Relaxed structures: Cd5Sn3Se8

One point defect at a time was put into Cd5Sn3Se8: Cd vacancy (site 2 of 3); Sn-on-Cd antisite (site 2 of 3); Sn vacancy. The perfect cell has 32 atoms. Its lattice was held, and the atoms relaxed.

Cd5Sn3Se8 (R-3m), relaxed in PBEsol:
{"group": "R-3m", "cell": {"a": 8.156, "c": 19.804}, "sites": [["Cd", "3a", 0, 0, 0], ["Cd", "3b", 0, 0, 0.5], ["Cd", "9d", 0, 0.5, 0.5], ["Se", "6c", 0, 0, 0.2449], ["Se", "18h", 0.0075, 0.5038, 0.7538], ["Sn", "9e", 0, 0.5, 0]]}

A neutral Cd vacancy (site 2 of 3) in Cd5Sn3Se8 (R-3m), 32-atom cell, relaxed in r2SCAN:
{"group": "R-3m", "cell": {"a": 8.236, "c": 40.15}, "sites": [["Cd", "3b", 0, 0, 0.5], ["Cd", "6c", 0, 0, 0.2521], ["Cd", "9d", 0, 0.5, 0.5], ["Cd", "9e", 0, 0.5, 0], ["Se", "6c", 0, 0, 0.1255], ["Se", "6c", 0, 0, 0.3717], ["Se", "18h", 0.0055, 0.5027, 0.8727], ["Se", "18h", 0.0116, 0.5058, 0.3755], ["Sn", "18h", 0.0063, 0.5032, 0.7485]]}

A neutral Cd vacancy (site 2 of 3) in Cd5Sn3Se8 (R-3m), 32-atom cell, relaxed in PBEsol:
{"group": "R-3m", "cell": {"a": 8.156, "c": 39.608}, "sites": [["Cd", "3a", 0, 0, 0], ["Cd", "6c", 0, 0, 0.2475], ["Cd", "9d", 0, 0.5, 0.5], ["Cd", "9e", 0, 0.5, 0], ["Se", "6c", 0, 0, 0.1276], ["Se", "6c", 0, 0, 0.3735], ["Se", "18h", 0.0051, 0.5026, 0.373], ["Se", "18h", 0.0119, 0.506, 0.875], ["Sn", "18h", 0.0053, 0.5026, 0.2488]]}

A neutral Sn-on-Cd antisite (site 2 of 3) in Cd5Sn3Se8 (R-3m), 32-atom cell, relaxed in r2SCAN:
{"group": "R-3m", "cell": {"a": 8.236, "c": 40.15}, "sites": [["Cd", "3b", 0, 0, 0.5], ["Cd", "6c", 0, 0, 0.2487], ["Cd", "9d", 0, 0.5, 0.5], ["Cd", "9e", 0, 0.5, 0], ["Se", "6c", 0, 0, 0.1269], ["Se", "6c", 0, 0, 0.3714], ["Se", "18h", 0.0074, 0.5037, 0.8725], ["Se", "18h", 0.014, 0.507, 0.3747], ["Sn", "3a", 0, 0, 0], ["Sn", "18h", 0.0005, 0.5003, 0.2496]]}

A neutral Sn-on-Cd antisite (site 2 of 3) in Cd5Sn3Se8 (R-3m), 32-atom cell, relaxed in PBEsol:
{"group": "R-3m", "cell": {"a": 8.156, "c": 39.608}, "sites": [["Cd", "3a", 0, 0, 0], ["Cd", "6c", 0, 0, 0.2516], ["Cd", "9d", 0, 0.5, 0.5], ["Cd", "9e", 0, 0.5, 0], ["Se", "6c", 0, 0, 0.1283], ["Se", "6c", 0, 0, 0.3727], ["Se", "18h", 0.0073, 0.5036, 0.3726], ["Se", "18h", 0.0147, 0.5073, 0.8746], ["Sn", "3b", 0, 0, 0.5], ["Sn", "18h", 0.0007, 0.5004, 0.7496]]}

A neutral Sn vacancy in Cd5Sn3Se8 (R-3m), 32-atom cell, relaxed in r2SCAN:
{"group": "C2/m", "cell": {"a": 14.266, "b": 8.236, "c": 14.203, "beta": 109.56}, "sites": [["Cd", "2a", 0, 0, 0], ["Cd", "2d", 0, 0.5, 0.5], ["Cd", "4i", 0.2406, 0, 0.7398], ["Cd", "4i", 0.2466, 0.5, 0.7375], ["Cd", "8j", 0.0003, 0.2451, 0.2556], ["Se", "4i", 0.122, 0.5, 0.8708], ["Se", "4i", 0.1223, 0.5, 0.3705], ["Se", "4i", 0.1225, 0, 0.8707], ["Se", "4i", 0.1237, 0, 0.3687], ["Se", "8j", 0.1228, 0.2477, 0.1266], ["Se", "8j", 0.1263, 0.2579, 0.6301], ["Sn", "2b", 0, 0.5, 0], ["Sn", "4e", 0.25, 0.25, 0], ["Sn", "4f", 0.25, 0.25, 0.5]]}

A neutral Sn vacancy in Cd5Sn3Se8 (R-3m), 32-atom cell, relaxed in PBEsol:
{"group": "C2/m", "cell": {"a": 14.127, "b": 8.156, "c": 14.017, "beta": 109.63}, "sites": [["Cd", "2a", 0, 0, 0], ["Cd", "2d", 0, 0.5, 0.5], ["Cd", "4i", 0.243, 0, 0.7424], ["Cd", "4i", 0.2468, 0.5, 0.7365], ["Cd", "8j", 0.0001, 0.246, 0.2549], ["Se", "4i", 0.1212, 0, 0.8712], ["Se", "4i", 0.1219, 0.5, 0.3711], ["Se", "4i", 0.1227, 0.5, 0.8693], ["Se", "4i", 0.1229, 0, 0.3701], ["Se", "8j", 0.1242, 0.247, 0.1286], ["Se", "8j", 0.1262, 0.2564, 0.6296], ["Sn", "2b", 0, 0.5, 0], ["Sn", "4e", 0.25, 0.25, 0], ["Sn", "4f", 0.25, 0.25, 0.5]]}
